Relaxed structures: TiSeTe

Biaxial strain was applied to TiSeTe in the (0001) plane. Positive strain is tensile. Indices refer to the conventional cell of the ordered crystal (P-3m1). The atoms and the rest of the lattice relaxed, so that the only stress is the imposed one.

TiSeTe (P-3m1), relaxed in PBE+D3(BJ) (GPAW):
{"group": "P-3m1", "cell": {"a": 3.565, "c": 12.821}, "sites": [["Se", "2d", "1/3", "2/3", 0.6138], ["Te", "2d", "1/3", "2/3", 0.8769], ["Ti", "2d", "1/3", "2/3", 0.2705]]}

TiSeTe (P-3m1), -2% biaxial strain in the (0001) plane, relaxed in PBE+D3(BJ) (GPAW):
{"group": "P-3m1", "cell": {"a": 3.493, "c": 13.119}, "sites": [["Se", "2d", "1/3", "2/3", 0.6123], ["Te", "2d", "1/3", "2/3", 0.8748], ["Ti", "2d", "1/3", "2/3", 0.2725]]}

TiSeTe (P-3m1), -1% biaxial strain in the (0001) plane, relaxed in PBE+D3(BJ) (GPAW):
{"group": "P-3m1", "cell": {"a": 3.529, "c": 12.964}, "sites": [["Se", "2d", "1/3", "2/3", 0.6132], ["Te", "2d", "1/3", "2/3", 0.876], ["Ti", "2d", "1/3", "2/3", 0.2713]]}

TiSeTe (P-3m1), +1% biaxial strain in the (0001) plane, relaxed in PBE+D3(BJ) (GPAW):
{"group": "P-3m1", "cell": {"a": 3.6, "c": 12.711}, "sites": [["Se", "2d", "1/3", "2/3", 0.6142], ["Te", "2d", "1/3", "2/3", 0.8772], ["Ti", "2d", "1/3", "2/3", 0.2703]]}

TiSeTe (P-3m1), +2% biaxial strain in the (0001) plane, relaxed in PBE+D3(BJ) (GPAW):
{"group": "P-3m1", "cell": {"a": 3.636, "c": 12.583}, "sites": [["Se", "2d", "1/3", "2/3", 0.6145], ["Te", "2d", "1/3", "2/3", 0.8778], ["Ti", "2d", "1/3", "2/3", 0.2703]]}

TiSeTe (P-3m1), +2% biaxial strain in the (0001) plane, other dimensions held, relaxed in PBE+D3(BJ) (GPAW):
{"group": "P-3m1", "cell": {"a": 3.636, "c": 12.823}, "sites": [["Se", "2d", "1/3", "2/3", 0.6162], ["Te", "2d", "1/3", "2/3", 0.8759], ["Ti", "2d", "1/3", "2/3", 0.2702]]}
